Relaxed structures from a DFT study of Y on Sb's site in Sb2Se3 (Pnma)

They can include metastable forms and reference structures, such as a clean host or a free molecule. Learned potentials proposed many of the starting structures, and made any amorphous part.

A periodic cell (Sb47Se72Y, charge +2), relaxed in r2SCAN+rVV10:
120
Lattice="0 11.9659 11.609 0 11.9659 -11.609 -12.0115 0 11.609" pbc="T T T"
Y -0.308 13.1 -9.533
Se -0.696 11.009 -7.416
Se -0.713 14.98 -7.418
Sb -1.804 8.953 -5.308
Sb -1.807 13.016 -5.232
Sb -6.406 10.968 -3.798
Se -2.524 7.038 -3.52
Se -2.532 11.006 -3.508
Se -2.521 15.01 -3.486
Se -8.582 10.991 -2.225
Sb -0.307 7.052 -1.958
Sb -0.318 11.025 -1.976
Sb -0.305 14.956 -1.929
Sb -0.282 3.051 -1.804
Sb -0.215 18.939 -1.744
Se -5.386 8.983 -1.516
Se -5.39 12.976 -1.496
Se -5.387 16.973 -1.496
Se -1.57 5.103 -0.64
Se -1.525 9.04 -0.632
Se -1.525 12.999 -0.619
Se -1.524 16.945 -0.56
Se -1.372 20.972 -0.588
Sb -7.741 8.966 -0.427
Sb -7.763 12.983 -0.437
Sb -4.25 10.986 0.43
Sb -4.267 7 0.454
Sb -4.284 14.975 0.455
Sb -4.24 18.956 0.454
Se -10.434 11.208 1.093
Se -6.65 6.996 1.501
Se -6.616 10.97 1.488
Se -6.663 14.978 1.509
Se -3.472 5.02 2.237
Se -3.455 8.998 2.244
Se -3.469 12.977 2.243
Se -3.451 20.948 2.239
Se -3.474 16.956 2.263
Se -9.574 12.443 2.95
Se -9.54 17.055 3.516
Se -9.475 8.867 3.627
Sb -5.625 5.01 3.813
Sb -5.612 8.999 3.823
Sb -5.641 12.972 3.805
Sb -5.651 16.969 3.81
Sb -5.622 20.962 3.802
Se -0.641 18.941 4.33
Se -0.668 7.075 4.386
Se -0.657 11.002 4.375
Se -0.658 14.96 4.383
Se -4.433 3.05 5.222
Se -4.446 6.994 5.194
Sb -10.305 10.921 5.224
Se -4.452 10.996 5.188
Se -4.482 14.963 5.181
Sb -10.213 19.048 5.248
Se -4.483 18.959 5.19
Se -4.447 22.928 5.224
Sb -10.436 15.139 5.386
Sb -10.295 6.907 5.489
Sb -1.713 8.982 6.238
Sb -1.795 5.09 6.329
Sb -1.765 13.009 6.291
Se -7.504 1.024 6.393
Se -7.535 5.016 6.446
Se -7.552 8.987 6.413
Se -7.622 12.965 6.369
Se -7.585 16.947 6.401
Sb -1.793 16.896 6.36
Se -7.565 20.948 6.43
Se -11.377 9.053 7.243
Se -11.285 16.908 7.176
Se -11.393 5.002 7.347
Se -11.389 13.017 7.285
Sb -6.412 11.001 7.737
Sb -6.412 14.943 7.732
Sb -6.374 3.018 7.829
Sb -6.352 6.999 7.791
Sb -6.403 18.948 7.771
Se -2.397 6.954 8.122
Se -2.531 10.989 8.116
Se -2.513 14.974 8.144
Se -8.562 3.001 9.369
Se -8.51 7.024 9.37
Se -8.535 10.995 9.368
Sb -0.282 10.963 9.402
Se -8.539 14.957 9.372
Se -8.544 18.935 9.383
Se -5.331 9.007 10.118
Se -5.34 12.979 10.111
Se -5.364 16.951 10.112
Se -1.487 12.975 11.025
Sb -7.763 5.002 11.175
Sb -7.718 9.009 11.172
Sb -7.719 12.977 11.178
Sb -7.744 16.941 11.181
Sb -4.241 10.966 11.983
Sb -4.27 15.002 11.986
Se -10.469 7.101 12.196
Se -10.461 11.03 12.238
Se -10.672 3.108 12.309
Se -10.463 14.946 12.263
Se -10.488 18.909 12.334
Se -6.627 7.002 13.105
Se -6.58 11.006 13.107
Se -6.61 14.961 13.114
Sb -11.737 5.138 13.524
Sb -11.679 9.061 13.555
Sb -11.666 12.981 13.618
Sb -11.676 16.907 13.637
Se -3.385 12.992 13.837
Sb -11.726 20.851 13.864
Se -9.489 9.065 15.131
Se -9.496 12.99 15.186
Se -9.494 16.937 15.21
Sb -5.562 12.994 15.52
Sb -10.279 11.024 17.026
Sb -10.25 14.968 16.975
Se -11.368 9.025 18.982
Se -11.39 12.983 18.972

A periodic cell (Sb47Se72Y, charge -2), relaxed in r2SCAN+rVV10:
120
Lattice="0 11.9659 11.609 0 11.9659 -11.609 -12.0115 0 11.609" pbc="T T T"
Y -0.12 12.945 -9.386
Se -0.689 10.967 -7.401
Se -0.691 14.924 -7.401
Sb -1.761 8.78 -5.303
Sb -1.767 12.948 -5.306
Sb -6.328 10.93 -3.813
Se -2.551 10.934 -3.557
Se -2.546 14.966 -3.563
Se -2.504 6.851 -3.524
Se -8.526 10.945 -2.249
Sb -0.355 10.966 -2.041
Sb -0.356 14.931 -2.036
Sb -0.317 6.947 -1.821
Sb -0.32 18.946 -1.829
Se -5.35 8.953 -1.523
Se -5.388 12.955 -1.521
Se -5.362 16.954 -1.52
Se -1.551 9.004 -0.662
Se -1.514 12.95 -0.651
Se -1.551 16.895 -0.66
Se -1.548 5.115 -0.501
Sb -7.768 12.951 -0.468
Se -1.546 20.78 -0.503
Sb -7.715 8.902 -0.428
Sb -4.176 6.932 0.447
Sb -4.245 10.954 0.438
Sb -4.248 14.967 0.437
Sb -4.177 18.986 0.443
Se -10.499 10.982 0.78
Se -6.615 6.97 1.493
Se -6.635 10.95 1.476
Se -6.639 14.962 1.478
Se -3.484 12.957 2.237
Se -3.486 4.997 2.29
Se -3.459 8.989 2.256
Se -3.462 16.925 2.257
Se -3.496 20.912 2.287
Se -9.508 8.974 3.478
Se -9.535 12.944 3.483
Se -9.509 16.926 3.474
Sb -5.687 5.011 3.812
Sb -5.667 8.981 3.777
Sb -5.673 12.96 3.803
Sb -5.667 16.933 3.779
Sb -5.689 20.911 3.821
Se -0.563 10.934 4.169
Se -0.56 14.968 4.162
Se -0.662 6.999 4.31
Se -0.657 18.901 4.316
Se -4.488 3.024 5.21
Se -4.487 6.991 5.166
Sb -10.267 10.942 5.19
Se -4.479 10.966 5.15
Se -4.479 14.945 5.152
Sb -10.269 14.955 5.187
Se -4.486 18.919 5.169
Se -4.487 22.891 5.212
Sb -10.294 6.941 5.374
Sb -10.297 18.952 5.367
Sb -1.758 5.149 6.299
Se -7.509 0.987 6.43
Se -7.535 9 6.421
Sb -1.705 9.112 6.353
Se -7.509 12.953 6.433
Sb -1.848 12.952 6.418
Sb -1.704 16.775 6.36
Se -7.537 16.907 6.423
Se -7.548 5.012 6.459
Se -7.548 20.896 6.459
Se -11.274 4.92 7.243
Se -11.379 16.937 7.247
Se -11.382 8.955 7.257
Se -11.4 12.952 7.285
Sb -6.282 10.965 7.737
Sb -6.281 14.937 7.736
Sb -6.335 3.006 7.797
Sb -6.335 6.997 7.771
Sb -6.331 18.906 7.762
Se -2.508 7.072 8.081
Se -2.386 11.037 8.148
Se -2.397 14.864 8.155
Se -8.46 10.971 9.35
Se -8.458 14.94 9.35
Se -8.532 2.994 9.363
Se -8.491 7.023 9.367
Se -8.485 18.881 9.364
Sb -11.711 2.454 10.066
Se -5.305 8.99 10.16
Se -5.315 12.955 10.155
Se -5.302 16.921 10.155
Sb -7.734 12.954 11.149
Sb -7.723 5.039 11.188
Sb -7.713 8.998 11.19
Sb -7.709 16.911 11.189
Se -1.575 12.933 11.282
Sb -4.254 10.957 12.061
Sb -4.255 14.97 12.054
Se -10.449 6.985 12.175
Se -10.456 10.938 12.189
Se -10.454 14.966 12.187
Se -10.446 18.91 12.165
Se -10.5 2.94 12.392
Se -6.614 6.977 13.102
Se -6.619 10.974 13.139
Se -6.616 14.933 13.136
Sb -11.776 5.086 13.455
Sb -11.762 20.805 13.463
Sb -11.585 12.956 13.595
Sb -11.63 9.028 13.654
Sb -11.622 16.877 13.659
Se -3.444 12.959 13.93
Se -9.439 8.89 15.111
Se -9.396 12.949 15.085
Se -9.43 17.01 15.113
Sb -5.657 12.961 15.528
Sb -10.242 10.972 16.932
Sb -10.24 14.923 16.929
Se -11.302 12.95 18.674
Se -11.278 9.013 18.849
Sb -11.727 11.436 21.679

A periodic cell (Sb23Se36Y, charge +2), relaxed in HSE06:
60
Lattice="0 0 -11.609 0 -11.9659 0 -12.0115 0 0" pbc="T T T"
Sb -4.283 -8.931 -11.271
Sb -4.244 -1.018 -11.292
Sb -4.251 -4.98 -11.189
Se -10.678 -8.94 -10.877
Se -10.485 -4.956 -10.914
Se -10.448 -0.816 -10.519
Se -6.538 -0.993 -10.156
Se -6.583 -8.993 -10.137
Se -6.601 -4.987 -10.136
Sb -11.749 -6.93 -9.649
Se -3.39 -10.96 -9.455
Y -0.325 -10.884 -9.519
Se -3.454 -6.976 -9.429
Sb -11.736 -3.045 -9.41
Se -3.422 -2.996 -9.443
Se -9.596 -11.55 -8.684
Se -9.598 -6.931 -8.03
Se -9.519 -3.061 -8
Sb -5.559 -6.96 -7.844
Sb -5.523 -2.968 -7.835
Sb -5.499 -10.951 -7.741
Se -0.696 -9.007 -7.365
Se -0.703 -0.964 -7.378
Se -0.646 -4.941 -7.207
Se -4.436 -8.925 -6.414
Se -4.455 -4.969 -6.437
Sb -10.328 -1.028 -6.374
Se -4.414 -0.989 -6.41
Sb -10.409 -8.813 -6.216
Sb -10.251 -4.995 -6.233
Se -7.549 -11.017 -5.286
Sb -1.747 -3.063 -5.339
Sb -1.803 -10.89 -5.213
Se -7.578 -7.029 -5.217
Sb -1.823 -6.964 -5.206
Se -7.558 -3.036 -5.22
Se -11.309 -7.091 -4.433
Se -11.367 -2.879 -4.355
Se -11.408 -10.943 -4.307
Sb -6.457 -9.021 -3.859
Sb -6.446 -5.029 -3.854
Sb -6.467 -1.026 -3.868
Se -2.331 -4.994 -3.509
Se -2.494 -0.971 -3.503
Se -2.452 -8.931 -3.444
Se -8.551 -9.006 -2.226
Se -8.52 -4.994 -2.208
Se -8.552 -0.998 -2.221
Sb -0.252 -0.935 -2.221
Sb -0.224 -8.925 -1.744
Sb -0.137 -4.919 -1.741
Se -5.374 -10.978 -1.512
Se -5.385 -6.997 -1.522
Se -5.356 -2.997 -1.528
Se -1.468 -10.962 -0.618
Se -1.527 -6.87 -0.627
Se -1.334 -2.901 -0.637
Sb -7.715 -10.991 -0.443
Sb -7.726 -7.022 -0.443
Sb -7.687 -3.009 -0.442

A periodic cell (Sb23Se36Y, charge +1, net moment 1 μB), relaxed in HSE06:
60
Lattice="0 0 -11.609 0 -11.9659 0 -12.0115 0 0" pbc="T T T"
Sb -4.264 -8.936 -11.215
Sb -4.271 -4.966 -11.164
Sb -4.264 -1.001 -11.216
Se -10.43 -4.987 -10.997
Se -10.591 -8.946 -10.899
Se -10.589 -1.018 -10.901
Se -6.586 -8.992 -10.117
Se -6.613 -4.988 -10.106
Se -6.592 -0.993 -10.122
Sb -11.69 -6.939 -9.704
Sb -11.679 -3.023 -9.704
Y -0.114 -10.958 -9.515
Se -3.402 -10.967 -9.416
Se -3.462 -6.975 -9.404
Se -3.457 -2.983 -9.404
Se -9.57 -10.967 -8.153
Se -9.567 -6.944 -8.051
Se -9.557 -3.01 -8.058
Sb -5.572 -6.961 -7.811
Sb -5.566 -2.962 -7.806
Sb -5.525 -10.942 -7.714
Se -0.689 -9.005 -7.387
Se -0.686 -0.94 -7.375
Se -0.712 -4.968 -7.18
Sb -10.31 -9.024 -6.412
Se -4.427 -8.928 -6.403
Se -4.46 -4.959 -6.436
Se -4.422 -0.988 -6.403
Sb -10.3 -0.931 -6.413
Sb -10.335 -4.979 -6.234
Sb -1.734 -6.924 -5.301
Sb -1.739 -3.005 -5.311
Se -7.484 -11.017 -5.211
Sb -1.716 -10.939 -5.25
Se -7.54 -7.031 -5.188
Se -7.535 -3.028 -5.189
Se -11.331 -10.963 -4.311
Se -11.36 -7.022 -4.315
Se -11.379 -2.938 -4.296
Sb -6.41 -9.005 -3.809
Sb -6.426 -5.025 -3.837
Sb -6.402 -1.044 -3.811
Se -2.485 -4.974 -3.55
Se -2.456 -8.982 -3.494
Se -2.462 -0.957 -3.501
Se -8.522 -8.999 -2.213
Se -8.514 -4.999 -2.212
Se -8.52 -1.006 -2.218
Sb -0.292 -4.967 -2.019
Sb -0.302 -0.999 -1.964
Sb -0.299 -8.949 -1.927
Se -5.39 -10.976 -1.481
Se -5.374 -6.99 -1.486
Se -5.372 -3 -1.487
Se -1.511 -6.932 -0.681
Se -1.513 -3.003 -0.689
Se -1.467 -10.964 -0.552
Sb -7.731 -11.004 -0.419
Sb -7.728 -7.021 -0.436
Sb -7.725 -3.002 -0.431

A periodic cell (Sb23Se36Y), relaxed in HSE06:
60
Lattice="0 0 -11.609 0 -11.9659 0 -12.0115 0 0" pbc="T T T"
Sb -4.269 -8.935 -11.206
Sb -4.283 -4.965 -11.169
Sb -4.267 -0.994 -11.201
Se -10.46 -5.016 -11.042
Se -10.592 -1.073 -10.96
Se -10.587 -8.947 -10.947
Se -6.599 -8.984 -10.114
Se -6.622 -4.983 -10.104
Se -6.605 -0.989 -10.122
Sb -11.64 -6.968 -9.669
Sb -11.647 -3.048 -9.697
Y -0.013 -10.984 -9.528
Se -3.427 -10.957 -9.405
Se -3.476 -6.972 -9.398
Se -3.478 -2.979 -9.396
Se -9.522 -10.987 -8.13
Se -9.55 -3.049 -8.056
Se -9.534 -6.948 -8.049
Sb -5.587 -6.954 -7.806
Sb -5.588 -2.955 -7.802
Sb -5.551 -10.937 -7.723
Se -0.641 -9.03 -7.402
Se -0.646 -0.945 -7.391
Se -0.682 -4.982 -7.168
Sb -10.265 -9.072 -6.395
Se -4.439 -8.926 -6.413
Se -4.467 -4.952 -6.445
Sb -10.268 -0.959 -6.396
Se -4.439 -0.978 -6.412
Sb -10.302 -5.012 -6.215
Sb -1.718 -10.949 -5.259
Sb -1.726 -6.935 -5.302
Sb -1.735 -3.003 -5.309
Se -7.488 -11 -5.183
Se -7.54 -7.021 -5.168
Se -7.539 -3.017 -5.168
Se -11.329 -10.973 -4.357
Se -11.375 -7.031 -4.309
Se -11.384 -2.95 -4.317
Sb -6.396 -8.998 -3.798
Sb -6.419 -5.018 -3.824
Sb -6.393 -1.036 -3.801
Se -2.5 -4.97 -3.572
Se -2.476 -8.998 -3.511
Se -2.477 -0.943 -3.511
Se -8.517 -8.988 -2.214
Se -8.513 -4.997 -2.211
Se -8.512 -0.998 -2.212
Sb -0.302 -4.955 -2.023
Sb -0.304 -0.992 -1.954
Sb -0.309 -8.933 -1.938
Se -5.399 -10.97 -1.469
Se -5.386 -6.977 -1.474
Se -5.391 -2.99 -1.47
Se -1.526 -6.928 -0.696
Se -1.534 -2.994 -0.699
Se -1.465 -10.962 -0.538
Sb -7.743 -10.987 -0.408
Sb -7.745 -7.015 -0.421
Sb -7.753 -2.995 -0.418

A periodic cell (Sb23Se36Y, charge -1, net moment 1 μB), relaxed in HSE06:
60
Lattice="0 0 -11.609 0 -11.9659 0 -12.0115 0 0" pbc="T T T"
Sb -4.283 -8.92 -11.214
Sb -4.216 -4.949 -11.16
Sb -4.295 -0.987 -11.224
Se -10.458 -4.995 -11.098
Se -10.581 -8.942 -10.952
Se -10.576 -1.086 -10.972
Se -6.616 -8.986 -10.121
Se -6.631 -4.982 -10.091
Se -6.626 -0.985 -10.121
Sb -11.672 -6.941 -9.708
Sb -11.686 -3.075 -9.723
Y -0.002 -10.992 -9.528
Se -3.432 -10.957 -9.408
Se -3.474 -6.962 -9.392
Se -3.457 -2.975 -9.394
Se -9.492 -10.995 -8.168
Se -9.559 -6.919 -8.085
Se -9.581 -3.09 -8.094
Sb -5.613 -6.946 -7.819
Sb -5.592 -2.952 -7.822
Sb -5.542 -10.935 -7.725
Se -0.616 -9.019 -7.486
Se -0.638 -0.955 -7.443
Se -0.715 -4.986 -7.139
Se -4.478 -4.952 -6.456
Sb -10.266 -9.094 -6.433
Se -4.437 -8.916 -6.428
Se -4.428 -0.978 -6.426
Sb -10.276 -0.942 -6.421
Sb -10.318 -5.022 -6.227
Sb -1.722 -6.934 -5.263
Sb -1.713 -3.014 -5.272
Se -7.497 -11 -5.171
Sb -1.722 -10.948 -5.238
Se -7.546 -7.016 -5.164
Se -7.551 -3.018 -5.171
Se -11.305 -10.973 -4.41
Se -11.372 -7.058 -4.306
Se -11.375 -2.928 -4.295
Sb -6.398 -8.999 -3.789
Sb -6.41 -5.016 -3.837
Sb -6.4 -1.045 -3.791
Se -2.506 -4.977 -3.56
Se -2.453 -9.032 -3.472
Se -2.442 -0.891 -3.48
Se -8.522 -8.984 -2.209
Se -8.503 -4.998 -2.207
Se -8.528 -1.01 -2.214
Sb -0.274 -9.019 -1.855
Sb -0.321 -4.957 -1.937
Sb -0.239 -0.908 -1.9
Se -5.401 -10.97 -1.473
Se -5.362 -6.972 -1.478
Se -5.371 -2.987 -1.473
Se -1.559 -6.901 -0.659
Se -1.569 -3.013 -0.695
Se -1.504 -10.98 -0.478
Sb -7.77 -10.998 -0.422
Sb -7.721 -6.996 -0.401
Sb -7.73 -3.025 -0.398

A periodic cell (Sb23Se36Y, charge +2), relaxed in DD-RSH-CAM:
60
Lattice="0 0 -11.609 0 -11.9659 0 -12.0115 0 0" pbc="T T T"
Sb -4.276 -8.934 -11.271
Sb -4.236 -1.017 -11.292
Sb -4.246 -4.981 -11.191
Se -10.677 -8.949 -10.877
Se -10.481 -4.955 -10.914
Se -10.443 -0.805 -10.52
Se -6.54 -0.993 -10.152
Se -6.586 -8.994 -10.132
Se -6.604 -4.986 -10.128
Sb -11.759 -6.933 -9.651
Y -0.326 -10.886 -9.522
Se -3.385 -10.961 -9.449
Se -3.448 -6.978 -9.423
Sb -11.745 -3.037 -9.41
Se -3.415 -2.995 -9.438
Se -9.594 -11.542 -8.682
Se -9.591 -6.937 -8.035
Se -9.516 -3.06 -8.004
Sb -5.568 -6.96 -7.842
Sb -5.532 -2.968 -7.833
Sb -5.515 -10.95 -7.735
Se -0.698 -9.007 -7.369
Se -0.706 -0.963 -7.38
Se -0.65 -4.945 -7.212
Se -4.437 -8.925 -6.405
Se -4.455 -4.968 -6.428
Sb -10.321 -1.026 -6.372
Se -4.415 -0.986 -6.401
Sb -10.401 -8.819 -6.218
Sb -10.247 -4.997 -6.231
Se -7.552 -11.02 -5.297
Sb -1.753 -3.061 -5.338
Sb -1.807 -10.889 -5.218
Se -7.577 -7.03 -5.226
Sb -1.825 -6.962 -5.21
Se -7.558 -3.038 -5.229
Se -11.303 -7.089 -4.427
Se -11.403 -10.945 -4.303
Se -11.364 -2.882 -4.349
Sb -6.448 -9.02 -3.863
Sb -6.437 -5.03 -3.858
Sb -6.46 -1.028 -3.873
Se -2.338 -4.993 -3.503
Se -2.497 -0.975 -3.498
Se -2.46 -8.931 -3.442
Se -8.559 -9.005 -2.233
Se -8.529 -4.993 -2.215
Se -8.562 -0.998 -2.228
Sb -0.245 -0.934 -2.223
Sb -0.216 -8.928 -1.745
Sb -0.127 -4.915 -1.737
Se -5.372 -10.978 -1.52
Se -5.382 -6.997 -1.529
Se -5.354 -2.998 -1.535
Se -1.47 -10.965 -0.615
Se -1.525 -6.869 -0.621
Se -1.334 -2.897 -0.628
Sb -7.722 -10.99 -0.444
Sb -7.732 -7.02 -0.444
Sb -7.694 -3.007 -0.442

A periodic cell (Sb23Se36Y, charge +1, net moment 1 μB), relaxed in DD-RSH-CAM:
60
Lattice="0 0 -11.609 0 -11.9659 0 -12.0115 0 0" pbc="T T T"
Sb -4.257 -8.938 -11.218
Sb -4.264 -4.967 -11.167
Sb -4.257 -1.003 -11.218
Se -10.429 -4.989 -11.005
Se -10.586 -8.956 -10.906
Se -10.585 -1.014 -10.909
Se -6.585 -8.992 -10.106
Se -6.612 -4.987 -10.095
Se -6.591 -0.993 -10.111
Sb -11.697 -6.945 -9.713
Sb -11.686 -3.02 -9.714
Y -0.116 -10.96 -9.523
Se -3.394 -10.968 -9.407
Se -3.459 -6.976 -9.396
Se -3.453 -2.984 -9.396
Se -9.576 -10.966 -8.157
Se -9.566 -6.943 -8.057
Se -9.557 -3.011 -8.064
Sb -5.582 -6.961 -7.802
Sb -5.576 -2.961 -7.796
Sb -5.537 -10.941 -7.704
Se -0.684 -9.007 -7.395
Se -0.682 -0.937 -7.383
Se -0.71 -4.968 -7.19
Sb -10.301 -9.021 -6.403
Se -4.425 -8.927 -6.395
Se -4.456 -4.958 -6.429
Se -4.42 -0.986 -6.396
Sb -10.292 -0.934 -6.404
Sb -10.327 -4.979 -6.23
Sb -1.722 -10.939 -5.255
Sb -1.74 -6.927 -5.305
Sb -1.746 -3.003 -5.315
Se -7.491 -11.018 -5.219
Se -7.547 -7.033 -5.197
Se -7.539 -3.028 -5.198
Se -11.333 -10.963 -4.303
Se -11.362 -7.022 -4.304
Se -11.382 -2.939 -4.288
Sb -6.401 -9.005 -3.82
Sb -6.418 -5.025 -3.849
Sb -6.392 -1.044 -3.821
Se -2.459 -8.981 -3.489
Se -2.485 -4.973 -3.544
Se -2.464 -0.956 -3.494
Se -8.524 -8.999 -2.222
Se -8.515 -4.998 -2.219
Se -8.521 -1.004 -2.227
Sb -0.282 -4.965 -2.013
Sb -0.293 -0.997 -1.959
Sb -0.291 -8.95 -1.921
Se -5.392 -10.977 -1.491
Se -5.374 -6.99 -1.497
Se -5.374 -3.001 -1.497
Se -1.511 -6.931 -0.673
Se -1.514 -3 -0.681
Se -1.472 -10.964 -0.547
Sb -7.74 -11.004 -0.415
Sb -7.735 -7.021 -0.431
Sb -7.733 -2.999 -0.426

A periodic cell (Sb23Se36Y), relaxed in DD-RSH-CAM:
60
Lattice="0 0 -11.609 0 -11.9659 0 -12.0115 0 0" pbc="T T T"
Sb -4.262 -8.936 -11.209
Sb -4.277 -4.966 -11.172
Sb -4.26 -0.994 -11.204
Se -10.458 -5.019 -11.048
Se -10.586 -1.065 -10.964
Se -10.58 -8.958 -10.95
Se -6.597 -8.985 -10.104
Se -6.623 -4.983 -10.094
Se -6.605 -0.989 -10.111
Sb -11.651 -6.974 -9.68
Sb -11.657 -3.044 -9.709
Y -0.024 -10.984 -9.538
Se -3.419 -10.958 -9.397
Se -3.472 -6.972 -9.39
Se -3.474 -2.98 -9.389
Se -9.534 -10.987 -8.139
Se -9.537 -6.948 -8.056
Se -9.552 -3.048 -8.064
Sb -5.595 -6.954 -7.797
Sb -5.596 -2.954 -7.794
Sb -5.56 -10.937 -7.714
Se -0.637 -9.031 -7.412
Se -0.643 -0.943 -7.4
Se -0.681 -4.981 -7.18
Sb -10.259 -9.069 -6.387
Se -4.437 -8.925 -6.404
Se -4.464 -4.95 -6.436
Sb -10.262 -0.961 -6.387
Se -4.437 -0.976 -6.402
Sb -10.297 -5.011 -6.21
Sb -1.723 -10.949 -5.266
Sb -1.732 -6.938 -5.308
Sb -1.741 -3.001 -5.315
Se -7.493 -11.002 -5.193
Se -7.544 -7.024 -5.178
Se -7.543 -3.016 -5.179
Se -11.33 -10.973 -4.346
Se -11.375 -7.031 -4.299
Se -11.386 -2.95 -4.307
Sb -6.388 -8.999 -3.807
Sb -6.412 -5.018 -3.834
Sb -6.385 -1.037 -3.81
Se -2.497 -4.969 -3.566
Se -2.474 -8.997 -3.506
Se -2.475 -0.943 -3.504
Se -8.52 -8.988 -2.222
Se -8.516 -4.997 -2.218
Se -8.515 -0.997 -2.22
Sb -0.291 -4.954 -2.013
Sb -0.298 -8.934 -1.926
Sb -0.293 -0.991 -1.944
Se -5.4 -10.971 -1.478
Se -5.387 -6.978 -1.484
Se -5.391 -2.991 -1.48
Se -1.528 -6.926 -0.688
Se -1.538 -2.993 -0.692
Se -1.471 -10.963 -0.534
Sb -7.751 -10.986 -0.405
Sb -7.752 -7.015 -0.418
Sb -7.759 -2.993 -0.415

A periodic cell (Sb23Se36Y, charge -1, net moment 1 μB), relaxed in DD-RSH-CAM:
60
Lattice="0 0 -11.609 0 -11.9659 0 -12.0115 0 0" pbc="T T T"
Sb -4.255 -8.93 -11.224
Sb -4.236 -4.959 -11.169
Sb -4.271 -0.983 -11.23
Se -10.471 -5.011 -11.082
Se -10.582 -8.963 -10.957
Se -10.579 -1.062 -10.971
Se -6.606 -8.996 -10.114
Se -6.625 -4.978 -10.085
Se -6.614 -0.981 -10.107
Sb -11.703 -6.964 -9.698
Sb -11.695 -3.064 -9.732
Y -0.023 -10.984 -9.537
Se -3.425 -10.953 -9.412
Se -3.48 -6.969 -9.389
Se -3.469 -2.975 -9.398
Se -9.514 -10.997 -8.16
Se -9.557 -6.952 -8.081
Se -9.577 -3.062 -8.085
Sb -5.622 -6.953 -7.807
Sb -5.603 -2.946 -7.809
Sb -5.562 -10.928 -7.714
Se -0.63 -9.022 -7.442
Se -0.648 -0.951 -7.411
Se -0.694 -4.986 -7.187
Sb -10.252 -9.083 -6.41
Se -4.443 -8.92 -6.409
Se -4.48 -4.951 -6.444
Sb -10.272 -0.953 -6.392
Se -4.437 -0.972 -6.409
Sb -10.304 -5.019 -6.235
Sb -1.72 -10.947 -5.253
Sb -1.732 -6.926 -5.277
Sb -1.734 -3.009 -5.298
Se -7.484 -10.997 -5.185
Se -7.535 -7.027 -5.175
Se -7.541 -3.015 -5.181
Se -11.318 -10.972 -4.35
Se -11.365 -7.046 -4.305
Se -11.376 -2.944 -4.305
Sb -6.379 -9.004 -3.788
Sb -6.397 -5.02 -3.847
Sb -6.387 -1.04 -3.795
Se -2.452 -9.002 -3.486
Se -2.513 -4.966 -3.55
Se -2.447 -0.922 -3.49
Se -8.522 -8.994 -2.209
Se -8.497 -4.998 -2.209
Se -8.527 -1 -2.219
Sb -0.282 -4.956 -1.975
Sb -0.265 -8.969 -1.879
Sb -0.234 -0.955 -1.926
Se -5.396 -10.965 -1.485
Se -5.383 -6.973 -1.487
Se -5.388 -2.994 -1.479
Se -1.543 -3.003 -0.69
Se -1.533 -6.914 -0.647
Se -1.481 -10.967 -0.508
Sb -7.781 -10.993 -0.398
Sb -7.748 -7.014 -0.399
Sb -7.757 -3.004 -0.399

A periodic cell (Sb23Se36Y, charge -2), relaxed in DD-RSH-CAM:
60
Lattice="0 0 -11.609 0 -11.9659 0 -12.0115 0 0" pbc="T T T"
Sb -4.291 -8.932 -11.211
Sb -4.111 -4.958 -11.227
Sb -4.309 -0.997 -11.219
Se -10.478 -5.005 -11.097
Se -10.535 -1.027 -10.958
Se -10.54 -9.023 -10.904
Se -6.589 -4.976 -10.164
Se -6.643 -8.972 -10.13
Se -6.655 -0.987 -10.137
Sb -11.761 -6.921 -9.701
Sb -11.74 -3.066 -9.727
Se -3.515 -10.958 -9.37
Y -0.019 -11.011 -9.447
Se -3.518 -6.959 -9.384
Se -3.498 -2.971 -9.389
Se -9.498 -10.997 -8.183
Se -9.549 -6.931 -8.174
Se -9.551 -3.054 -8.188
Sb -5.695 -6.922 -7.875
Sb -5.675 -2.967 -7.865
Sb -5.68 -10.924 -7.757
Se -0.653 -8.991 -7.537
Se -0.666 -1.009 -7.508
Se -0.726 -4.973 -7.253
Sb -10.292 -9.027 -6.463
Se -4.545 -8.906 -6.454
Se -4.542 -4.943 -6.477
Sb -10.297 -0.99 -6.459
Se -4.531 -0.971 -6.449
Sb -10.372 -5.015 -6.257
Se -7.532 -11.001 -5.195
Sb -1.841 -10.941 -5.225
Se -7.588 -7.019 -5.184
Sb -1.746 -6.994 -5.223
Se -7.589 -3.018 -5.188
Sb -1.733 -2.963 -5.189
Se -11.327 -10.967 -4.612
Se -11.319 -7.04 -4.447
Se -11.326 -2.959 -4.383
Sb -6.356 -8.994 -3.871
Sb -6.406 -5.017 -3.882
Sb -6.352 -1.037 -3.888
Se -2.391 -9.042 -3.487
Se -2.517 -4.997 -3.544
Se -2.391 -0.872 -3.459
Se -8.519 -8.972 -2.264
Se -8.517 -0.997 -2.27
Se -8.51 -4.986 -2.24
Sb -0.377 -4.974 -1.753
Sb -11.906 -0.584 -1.692
Sb -11.885 -9.464 -1.577
Se -5.415 -10.956 -1.498
Se -5.356 -6.975 -1.515
Se -5.361 -2.976 -1.508
Se -1.587 -3.008 -0.609
Sb -7.819 -10.978 -0.514
Se -1.588 -6.887 -0.531
Sb -7.713 -6.951 -0.428
Sb -7.721 -3.02 -0.425
Se -1.611 -11.018 -0.299
